Relaxed structures: Co3Ag2Al

In Co3Ag2Al, every Al atom was replaced by Ni, Cu or Sn. Each began in the structure of Co3Ag2Al, and the atoms and the lattice relaxed within its symmetry.

Co3Ag2Al (C2/m), spin-polarized, relaxed in BEEF-vdW (VASP):
{"group": "C2/m", "cell": {"a": 9.159, "b": 2.85, "c": 6.991, "beta": 111.74}, "sites": [["Ag", "4i", 0.1745, 0.5, 0.8164], ["Al", "2a", 0, 0, 0], ["Co", "2c", 0, 0, 0.5], ["Co", "4i", 0.1544, 0.5, 0.366]]}

Co3Ag2Ni (C2/m), spin-polarized, relaxed in BEEF-vdW (VASP):
{"group": "C2/m", "cell": {"a": 8.795, "b": 2.691, "c": 7.518, "beta": 113.64}, "sites": [["Ag", "4i", 0.1686, 0.5, 0.8228], ["Co", "2c", 0, 0, 0.5], ["Co", "4i", 0.1641, 0.5, 0.3607], ["Ni", "2a", 0, 0, 0]]}

Co3Ag2Cu (C2/m), spin-polarized, relaxed in BEEF-vdW (VASP):
{"group": "C2/m", "cell": {"a": 8.751, "b": 2.711, "c": 7.648, "beta": 112.98}, "sites": [["Ag", "4i", 0.1687, 0.5, 0.8211], ["Co", "2c", 0, 0, 0.5], ["Co", "4i", 0.1674, 0.5, 0.3686], ["Cu", "2a", 0, 0, 0]]}

Co3Ag2Sn (C2/m), spin-polarized, relaxed in BEEF-vdW (VASP):
{"group": "C2/m", "cell": {"a": 9.658, "b": 3.009, "c": 6.914, "beta": 111.7}, "sites": [["Ag", "4i", 0.183, 0.5, 0.8031], ["Co", "2c", 0, 0, 0.5], ["Co", "4i", 0.1514, 0.5, 0.3783], ["Sn", "2a", 0, 0, 0]]}

Co3Ag2Sn (C2/m), spin-polarized, relaxed in r2SCAN (our DFT code):
{"group": "C2/m", "cell": {"a": 9.385, "b": 3.066, "c": 6.718, "beta": 110.9}, "sites": [["Ag", "4i", 0.1815, 0.5, 0.8047], ["Co", "2c", 0, 0, 0.5], ["Co", "4i", 0.1541, 0.5, 0.3783], ["Sn", "2a", 0, 0, 0]]}

Co3Ag2Cu (C2/m), held on the lattice of Co3Ag2Al, spin-polarized, relaxed in PBEsol (our DFT code):
{"group": "C2/m", "cell": {"a": 8.789, "b": 2.736, "c": 7.13, "beta": 112.86}, "sites": [["Ag", "4i", 0.1691, 0.5, 0.8215], ["Co", "2c", 0, 0, 0.5], ["Co", "4i", 0.1643, 0.5, 0.3658], ["Cu", "2a", 0, 0, 0]]}

Co3Ag2Cu (C2/m), held on the lattice of Co3Ag2Al, spin-polarized, relaxed in BEEF-vdW (VASP):
{"group": "C2/m", "cell": {"a": 9.16, "b": 2.852, "c": 6.987, "beta": 111.73}, "sites": [["Ag", "4i", 0.1726, 0.5, 0.8192], ["Co", "2c", 0, 0, 0.5], ["Co", "4i", 0.1592, 0.5, 0.3711], ["Cu", "2a", 0, 0, 0]]}
